Relaxed structures: MgRuGa

Biaxial strain was applied to MgRuGa in the (100) plane. Positive strain is tensile. Indices refer to the conventional cell of the ordered crystal (Pmmm). The atoms and the rest of the lattice relaxed, so that the only stress is the imposed one.

MgRuGa (Pmmm), relaxed in SG4 (VASP):
{"group": "Pmmm", "cell": {"a": 2.92, "b": 4.03, "c": 4.575}, "sites": [["Ga", "1g", 0, 0.5, 0.5], ["Mg", "1a", 0, 0, 0], ["Ru", "1d", 0.5, 0, 0.5]]}

MgRuGa (Pmmm), relaxed in optB88-vdW (VASP):
{"group": "Pmmm", "cell": {"a": 2.981, "b": 4.052, "c": 4.55}, "sites": [["Ga", "1g", 0, 0.5, 0.5], ["Mg", "1a", 0, 0, 0], ["Ru", "1d", 0.5, 0, 0.5]]}

MgRuGa (Pmmm), relaxed in r2SCAN+rVV10 (VASP):
{"group": "Pmmm", "cell": {"a": 2.945, "b": 4.019, "c": 4.541}, "sites": [["Ga", "1g", 0, 0.5, 0.5], ["Mg", "1a", 0, 0, 0], ["Ru", "1d", 0.5, 0, 0.5]]}

MgRuGa (Pmmm), relaxed in HISS (our DFT code):
{"group": "Pmmm", "cell": {"a": 2.985, "b": 3.945, "c": 4.512}, "sites": [["Ga", "1g", 0, 0.5, 0.5], ["Mg", "1a", 0, 0, 0], ["Ru", "1d", 0.5, 0, 0.5]]}

MgRuGa (Pmmm), relaxed in vdW-DF-C09 (SIESTA):
{"group": "Pmmm", "cell": {"a": 2.945, "b": 4.061, "c": 4.555}, "sites": [["Ga", "1g", 0, 0.5, 0.5], ["Mg", "1a", 0, 0, 0], ["Ru", "1d", 0.5, 0, 0.5]]}

MgRuGa (Pmmm), +0.8% biaxial strain in the (100) plane, relaxed in r2SCAN (our DFT code):
{"group": "Pmmm", "cell": {"a": 2.93, "b": 4.056, "c": 4.599}, "sites": [["Ga", "1g", 0, 0.5, 0.5], ["Mg", "1a", 0, 0, 0], ["Ru", "1d", 0.5, 0, 0.5]]}

MgRuGa (Pmmm), +0.8% biaxial strain in the (100) plane, relaxed in PBEsol (our DFT code):
{"group": "Pmmm", "cell": {"a": 2.907, "b": 4.055, "c": 4.606}, "sites": [["Ga", "1g", 0, 0.5, 0.5], ["Mg", "1a", 0, 0, 0], ["Ru", "1d", 0.5, 0, 0.5]]}

MgRuGa (Pmmm), +0.8% biaxial strain in the (100) plane, relaxed in SG4 (VASP):
{"group": "Pmmm", "cell": {"a": 2.9, "b": 4.062, "c": 4.612}, "sites": [["Ga", "1g", 0, 0.5, 0.5], ["Mg", "1a", 0, 0, 0], ["Ru", "1d", 0.5, 0, 0.5]]}

MgRuGa (Pmmm), +0.8% biaxial strain in the (100) plane, relaxed in optB88-vdW (VASP):
{"group": "Pmmm", "cell": {"a": 2.962, "b": 4.084, "c": 4.587}, "sites": [["Ga", "1g", 0, 0.5, 0.5], ["Mg", "1a", 0, 0, 0], ["Ru", "1d", 0.5, 0, 0.5]]}

MgRuGa (Pmmm), +0.8% biaxial strain in the (100) plane, relaxed in r2SCAN+rVV10 (VASP):
{"group": "Pmmm", "cell": {"a": 2.924, "b": 4.052, "c": 4.577}, "sites": [["Ga", "1g", 0, 0.5, 0.5], ["Mg", "1a", 0, 0, 0], ["Ru", "1d", 0.5, 0, 0.5]]}

MgRuGa (Pmmm), +0.8% biaxial strain in the (100) plane, relaxed in HSE06 (our DFT code):
{"group": "Pmmm", "cell": {"a": 2.962, "b": 4.017, "c": 4.57}, "sites": [["Ga", "1g", 0, 0.5, 0.5], ["Mg", "1a", 0, 0, 0], ["Ru", "1d", 0.5, 0, 0.5]]}

MgRuGa (Pmmm), +0.8% biaxial strain in the (100) plane, relaxed in HISS (our DFT code):
{"group": "Pmmm", "cell": {"a": 2.97, "b": 3.977, "c": 4.548}, "sites": [["Ga", "1g", 0, 0.5, 0.5], ["Mg", "1a", 0, 0, 0], ["Ru", "1d", 0.5, 0, 0.5]]}

MgRuGa (Pmmm), +0.8% biaxial strain in the (100) plane, relaxed in vdW-DF-C09 (SIESTA):
{"group": "Pmmm", "cell": {"a": 2.926, "b": 4.094, "c": 4.592}, "sites": [["Ga", "1g", 0, 0.5, 0.5], ["Mg", "1a", 0, 0, 0], ["Ru", "1d", 0.5, 0, 0.5]]}

MgRuGa (Pmmm), +1.6% biaxial strain in the (100) plane, relaxed in r2SCAN (our DFT code):
{"group": "Pmmm", "cell": {"a": 2.909, "b": 4.088, "c": 4.636}, "sites": [["Ga", "1g", 0, 0.5, 0.5], ["Mg", "1a", 0, 0, 0], ["Ru", "1d", 0.5, 0, 0.5]]}

MgRuGa (Pmmm), +1.6% biaxial strain in the (100) plane, relaxed in PBEsol (our DFT code):
{"group": "Pmmm", "cell": {"a": 2.886, "b": 4.087, "c": 4.643}, "sites": [["Ga", "1g", 0, 0.5, 0.5], ["Mg", "1a", 0, 0, 0], ["Ru", "1d", 0.5, 0, 0.5]]}

MgRuGa (Pmmm), +1.6% biaxial strain in the (100) plane, relaxed in SG4 (VASP):
{"group": "Pmmm", "cell": {"a": 2.879, "b": 4.095, "c": 4.648}, "sites": [["Ga", "1g", 0, 0.5, 0.5], ["Mg", "1a", 0, 0, 0], ["Ru", "1d", 0.5, 0, 0.5]]}

MgRuGa (Pmmm), +1.6% biaxial strain in the (100) plane, relaxed in optB88-vdW (VASP):
{"group": "Pmmm", "cell": {"a": 2.942, "b": 4.117, "c": 4.623}, "sites": [["Ga", "1g", 0, 0.5, 0.5], ["Mg", "1a", 0, 0, 0], ["Ru", "1d", 0.5, 0, 0.5]]}

MgRuGa (Pmmm), +1.6% biaxial strain in the (100) plane, relaxed in r2SCAN+rVV10 (VASP):
{"group": "Pmmm", "cell": {"a": 2.903, "b": 4.084, "c": 4.614}, "sites": [["Ga", "1g", 0, 0.5, 0.5], ["Mg", "1a", 0, 0, 0], ["Ru", "1d", 0.5, 0, 0.5]]}

MgRuGa (Pmmm), +1.6% biaxial strain in the (100) plane, relaxed in HSE06 (our DFT code):
{"group": "Pmmm", "cell": {"a": 2.946, "b": 4.049, "c": 4.607}, "sites": [["Ga", "1g", 0, 0.5, 0.5], ["Mg", "1a", 0, 0, 0], ["Ru", "1d", 0.5, 0, 0.5]]}

MgRuGa (Pmmm), +1.6% biaxial strain in the (100) plane, relaxed in HISS (our DFT code):
{"group": "Pmmm", "cell": {"a": 2.956, "b": 4.008, "c": 4.584}, "sites": [["Ga", "1g", 0, 0.5, 0.5], ["Mg", "1a", 0, 0, 0], ["Ru", "1d", 0.5, 0, 0.5]]}

MgRuGa (Pmmm), +1.6% biaxial strain in the (100) plane, relaxed in vdW-DF-C09 (SIESTA):
{"group": "Pmmm", "cell": {"a": 2.908, "b": 4.126, "c": 4.628}, "sites": [["Ga", "1g", 0, 0.5, 0.5], ["Mg", "1a", 0, 0, 0], ["Ru", "1d", 0.5, 0, 0.5]]}

MgRuGa (Pmmm), +2.4% biaxial strain in the (100) plane, relaxed in r2SCAN (our DFT code):
{"group": "Pmmm", "cell": {"a": 2.888, "b": 4.121, "c": 4.672}, "sites": [["Ga", "1g", 0, 0.5, 0.5], ["Mg", "1a", 0, 0, 0], ["Ru", "1d", 0.5, 0, 0.5]]}

MgRuGa (Pmmm), +2.4% biaxial strain in the (100) plane, relaxed in PBEsol (our DFT code):
{"group": "Pmmm", "cell": {"a": 2.867, "b": 4.119, "c": 4.679}, "sites": [["Ga", "1g", 0, 0.5, 0.5], ["Mg", "1a", 0, 0, 0], ["Ru", "1d", 0.5, 0, 0.5]]}

MgRuGa (Pmmm), +2.4% biaxial strain in the (100) plane, relaxed in SG4 (VASP):
{"group": "Pmmm", "cell": {"a": 2.86, "b": 4.127, "c": 4.685}, "sites": [["Ga", "1g", 0, 0.5, 0.5], ["Mg", "1a", 0, 0, 0], ["Ru", "1d", 0.5, 0, 0.5]]}

MgRuGa (Pmmm), +2.4% biaxial strain in the (100) plane, relaxed in optB88-vdW (VASP):
{"group": "Pmmm", "cell": {"a": 2.922, "b": 4.149, "c": 4.659}, "sites": [["Ga", "1g", 0, 0.5, 0.5], ["Mg", "1a", 0, 0, 0], ["Ru", "1d", 0.5, 0, 0.5]]}

MgRuGa (Pmmm), +2.4% biaxial strain in the (100) plane, relaxed in r2SCAN+rVV10 (VASP):
{"group": "Pmmm", "cell": {"a": 2.882, "b": 4.116, "c": 4.65}, "sites": [["Ga", "1g", 0, 0.5, 0.5], ["Mg", "1a", 0, 0, 0], ["Ru", "1d", 0.5, 0, 0.5]]}

MgRuGa (Pmmm), +2.4% biaxial strain in the (100) plane, relaxed in HSE06 (our DFT code):
{"group": "Pmmm", "cell": {"a": 2.929, "b": 4.081, "c": 4.643}, "sites": [["Ga", "1g", 0, 0.5, 0.5], ["Mg", "1a", 0, 0, 0], ["Ru", "1d", 0.5, 0, 0.5]]}

MgRuGa (Pmmm), +2.4% biaxial strain in the (100) plane, relaxed in HISS (our DFT code):
{"group": "Pmmm", "cell": {"a": 2.94, "b": 4.04, "c": 4.62}, "sites": [["Ga", "1g", 0, 0.5, 0.5], ["Mg", "1a", 0, 0, 0], ["Ru", "1d", 0.5, 0, 0.5]]}

MgRuGa (Pmmm), +2.4% biaxial strain in the (100) plane, relaxed in vdW-DF-C09 (SIESTA):
{"group": "Pmmm", "cell": {"a": 2.888, "b": 4.159, "c": 4.665}, "sites": [["Ga", "1g", 0, 0.5, 0.5], ["Mg", "1a", 0, 0, 0], ["Ru", "1d", 0.5, 0, 0.5]]}

MgRuGa (Pmmm), +2.4% biaxial strain in the (100) plane, other dimensions held, relaxed in r2SCAN (our DFT code):
{"group": "Pmmm", "cell": {"a": 2.95, "b": 4.121, "c": 4.672}, "sites": [["Ga", "1g", 0, 0.5, 0.5], ["Mg", "1a", 0, 0, 0], ["Ru", "1d", 0.5, 0, 0.5]]}

MgRuGa (Pmmm), +2.4% biaxial strain in the (100) plane, other dimensions held, relaxed in PBEsol (our DFT code):
{"group": "Pmmm", "cell": {"a": 2.927, "b": 4.119, "c": 4.679}, "sites": [["Ga", "1g", 0, 0.5, 0.5], ["Mg", "1a", 0, 0, 0], ["Ru", "1d", 0.5, 0, 0.5]]}

MgRuGa (Pmmm), +2.4% biaxial strain in the (100) plane, other dimensions held, relaxed in SG4 (VASP):
{"group": "Pmmm", "cell": {"a": 2.92, "b": 4.127, "c": 4.685}, "sites": [["Ga", "1g", 0, 0.5, 0.5], ["Mg", "1a", 0, 0, 0], ["Ru", "1d", 0.5, 0, 0.5]]}

MgRuGa (Pmmm), +2.4% biaxial strain in the (100) plane, other dimensions held, relaxed in optB88-vdW (VASP):
{"group": "Pmmm", "cell": {"a": 2.981, "b": 4.149, "c": 4.659}, "sites": [["Ga", "1g", 0, 0.5, 0.5], ["Mg", "1a", 0, 0, 0], ["Ru", "1d", 0.5, 0, 0.5]]}

MgRuGa (Pmmm), +2.4% biaxial strain in the (100) plane, other dimensions held, relaxed in r2SCAN+rVV10 (VASP):
{"group": "Pmmm", "cell": {"a": 2.945, "b": 4.116, "c": 4.65}, "sites": [["Ga", "1g", 0, 0.5, 0.5], ["Mg", "1a", 0, 0, 0], ["Ru", "1d", 0.5, 0, 0.5]]}

MgRuGa (Pmmm), +2.4% biaxial strain in the (100) plane, other dimensions held, relaxed in HSE06 (our DFT code):
{"group": "Pmmm", "cell": {"a": 2.977, "b": 4.081, "c": 4.643}, "sites": [["Ga", "1g", 0, 0.5, 0.5], ["Mg", "1a", 0, 0, 0], ["Ru", "1d", 0.5, 0, 0.5]]}

MgRuGa (Pmmm), +2.4% biaxial strain in the (100) plane, other dimensions held, relaxed in HISS (our DFT code):
{"group": "Pmmm", "cell": {"a": 2.985, "b": 4.04, "c": 4.62}, "sites": [["Ga", "1g", 0, 0.5, 0.5], ["Mg", "1a", 0, 0, 0], ["Ru", "1d", 0.5, 0, 0.5]]}

MgRuGa (Pmmm), +2.4% biaxial strain in the (100) plane, other dimensions held, relaxed in vdW-DF-C09 (SIESTA):
{"group": "Pmmm", "cell": {"a": 2.945, "b": 4.159, "c": 4.665}, "sites": [["Ga", "1g", 0, 0.5, 0.5], ["Mg", "1a", 0, 0, 0], ["Ru", "1d", 0.5, 0, 0.5]]}
